Sc2CoSnGe (C2/m)

This crystal was built from Sc2FeSiGe (C2/m) by replacing Fe by Co, then replacing Si by Sn.

Method
We optimised the atoms and lattice with plane-wave r2SCAN in our DFT code, keeping the symmetry. For comparison we relaxed it with the hybrid HSE06 (our DFT code), PBEsol (GPAW) and the machine-learned potential SevenNet-l3i5.

Computing times, on virtual CPUs of a shared AMD EPYC server
Method | k-points | One run
r2SCAN (our DFT code) | 9×9×4 | 2.2 min on 1 CPU
r2SCAN (GPAW) | 9×9×4 | not given
PBEsol (GPAW) | 9×9×4 | not given
r2SCAN+rVV10 (our DFT code) | 9×9×4 | 93 s on 1 CPU
HSE06 (our DFT code) | 9×9×4 | 76 s on 12 CPUs
SevenNet-l3i5 | n/a | under 1 s on 1 CPU
PBEsol+DMFT (w2dynamics) | 10×10×10 | not given
One run is the wall time to compute the 10-atom cell from scratch, at fixed geometry with those k-points, plus any analysis of its bands, orbitals and charges, which differs between methods. DMFT's k-points and times are for primitive cells, which can have fewer atoms, and one run covers its bands and all the iterations of its loop.

The properties listed below are for a state with no moment on Co. HSE06 tends to make a metal's bands too wide and its moments too large, so a GGA is often nearer to measurement. The density of states is a broadened average over interpolated bands, and can be 20% or more from the value at the Fermi level itself.

Properties
Formation energy (eV/atom): r2SCAN gives −0.632, HSE06 gives −0.584, PBEsol gives −0.696, SevenNet-l3i5 gives −0.659
Volume per atom (Å³): r2SCAN gives 18.50, HSE06 gives 18.39, PBEsol gives 18.07, SevenNet-l3i5 gives 18.81
Density of states at E_F (states/eV per atom): r2SCAN gives 0.53, HSE06 gives 0.35, PBEsol gives 0.62

It has no band gap in r2SCAN, and the states at the Fermi level are mainly Sc d and Co d. It has none in HSE06 either. Dynamical mean-field theory (PBEsol+DMFT in w2dynamics; U = 7.3 eV and J = 0.88 eV on Co d) describes the paramagnet at 600 K. Such results depend on U and J. The paramagnet is a Fermi liquid. It has a mass enhancement of 1.1 and no large unscreened d moment.

Structure
The crystal is monoclinic (C2/m). Its primitive cell in fractional coordinates:
a, b, c = 5.408, 5.408, 9.936 Å; α, β, γ = 112.73°, 112.73°, 44.46°
Sn 0.3391 0.3391 0.4449
Sn 0.6609 0.6609 0.5551
Sc 0.9912 0.9912 0.3119
Sc 0.0089 0.0089 0.6881
Sc 0.1818 0.1818 0.1119
Sc 0.8182 0.8182 0.8881
Co 0.2911 0.2911 0.69
Co 0.7089 0.7089 0.31
Ge 0.4738 0.4738 0.1139
Ge 0.5262 0.5262 0.8861